Relaxed structures: W2B3

Films of W2B3 were cut with (010) or (100) faces. Each has the bulk's composition, and bare surfaces. The in-plane lattice was held at the bulk's, and all atoms relaxed.

The (010) surface of W2B3 (Imm2), 12.3 Å film, relaxed in r2SCAN:
40
Lattice="10.3688 0 0 0 3.0347 0 0 0 23.7421" pbc="T T F"
B 9.447 1.517 6.377
B 8.707 0 6.545
B 0.829 1.517 6.46
W 2.485 0 6.641
W 4.984 1.517 6.584
B 6.067 0 7.801
B 4.289 0 7.988
W 7.742 1.517 7.982
W 0.028 0 8.069
B 3.309 1.517 8.078
B 8.517 0 9.539
W 5.175 1.517 9.546
B 9.465 1.517 9.525
W 2.532 0 9.581
B 0.876 1.517 9.601
W 0.001 0 11.083
B 4.291 0 11.095
B 6.052 0 11.069
B 3.347 1.517 11.115
W 7.715 1.517 11.068
B 8.531 0 12.627
B 9.475 1.517 12.647
W 2.53 0 12.675
B 0.867 1.517 12.673
W 5.185 1.517 12.659
B 6.061 0 14.141
B 4.281 0 14.217
W 10.36 0 14.196
B 3.332 1.517 14.204
W 7.716 1.517 14.161
B 8.493 0 15.664
W 5.213 1.517 15.674
W 2.558 0 15.76
B 9.474 1.517 15.754
B 0.883 1.517 15.941
W 7.669 1.517 17.101
W 10.168 0 17.158
B 3.522 1.517 17.197
B 6.013 0 17.282
B 4.263 0 17.365

The (010) surface of W2B3 (Imm2), 12.3 Å film, relaxed in PBEsol:
40
Lattice="10.3345 0 0 0 3.0303 0 0 0 23.7421" pbc="T T F"
B 9.419 1.515 6.41
B 0.835 1.515 6.483
B 8.662 0 6.563
W 4.985 1.515 6.618
W 2.482 0 6.657
B 6.041 0 7.863
B 4.27 0 8.012
W 7.713 1.515 7.995
W 0.032 0 8.071
B 3.295 1.515 8.089
B 8.484 0 9.545
B 9.431 1.515 9.532
W 2.524 0 9.592
B 0.875 1.515 9.603
W 5.163 1.515 9.561
W 0.003 0 11.083
B 4.274 0 11.104
B 6.033 0 11.084
B 3.329 1.515 11.12
W 7.69 1.515 11.071
B 8.496 0 12.623
B 9.441 1.515 12.638
W 2.523 0 12.671
B 0.866 1.515 12.658
W 5.17 1.515 12.659
B 6.043 0 14.139
B 4.263 0 14.21
W 10.33 0 14.181
B 3.317 1.515 14.197
W 7.691 1.515 14.15
W 2.546 0 15.748
B 8.463 0 15.653
W 5.199 1.515 15.671
B 9.437 1.515 15.731
B 0.873 1.515 15.879
W 10.153 0 17.124
W 7.649 1.515 17.086
B 3.495 1.515 17.18
B 4.252 0 17.332
B 6.002 0 17.259

The (100) surface of W2B3 (Imm2), 12.1 Å film, relaxed in r2SCAN:
40
Lattice="3.0815 0 0 0 10.3688 0 0 0 23.6059" pbc="T T F"
B 0 3.537 6.457
B 1.541 9.445 6.453
B 1.541 0.736 6.576
W 1.541 5.181 6.633
W 0 7.699 6.645
W 1.541 2.471 7.84
B 0 4.278 8.04
B 0 6.073 8.04
B 1.541 8.515 8.031
W 0 10.318 7.994
B 1.541 0.867 9.503
B 0 3.325 9.489
W 1.541 5.198 9.548
B 1.541 9.463 9.526
W 0 7.719 9.576
W 0 0.003 11.019
W 1.541 2.527 10.987
B 0 4.286 11.041
B 0 6.058 11.071
B 1.541 8.528 11.073
B 1.541 0.874 12.535
B 0 3.344 12.533
W 1.541 5.187 12.586
W 0 7.711 12.619
B 1.541 9.471 12.565
W 1.541 2.535 14.03
W 0 0.013 14.058
B 0 4.279 14.08
B 0 6.052 14.103
B 1.541 8.509 14.117
B 1.541 0.889 15.566
B 0 3.33 15.575
W 1.541 5.133 15.611
B 1.541 9.462 15.566
W 0 7.655 15.766
W 1.541 2.514 16.96
B 0 5.921 17.03
W 0 10.365 16.972
B 1.541 8.721 17.149
B 0 4.26 17.152

The (100) surface of W2B3 (Imm2), 12.1 Å film, relaxed in PBEsol:
40
Lattice="3.069 0 0 0 10.3345 0 0 0 23.6059" pbc="T T F"
B 0 3.516 6.466
B 1.535 9.413 6.465
B 1.535 0.745 6.581
W 1.535 5.17 6.638
W 0 7.67 6.648
W 1.535 2.471 7.863
B 0 4.261 8.042
B 0 6.052 8.045
B 1.535 8.485 8.034
W 0 10.293 8
B 1.535 0.869 9.509
B 0 3.302 9.493
W 1.535 5.179 9.548
B 1.535 9.432 9.53
W 0 7.693 9.572
W 0 0.005 11.024
W 1.535 2.518 10.997
B 0 4.268 11.041
B 0 6.039 11.067
B 1.535 8.494 11.07
B 1.535 0.871 12.538
B 0 3.327 12.536
W 1.535 5.172 12.582
W 0 7.685 12.609
B 1.535 9.436 12.565
W 1.535 2.526 14.034
W 0 0.012 14.058
B 0 4.265 14.076
B 0 6.036 14.097
B 1.535 8.469 14.112
B 1.535 0.884 15.561
B 0 3.318 15.572
W 1.535 5.126 15.606
B 1.535 9.428 15.564
W 0 7.638 15.742
W 0 0.003 16.968
W 1.535 2.503 16.958
B 0 5.912 17.025
B 0 4.246 17.141
B 1.535 8.683 17.14
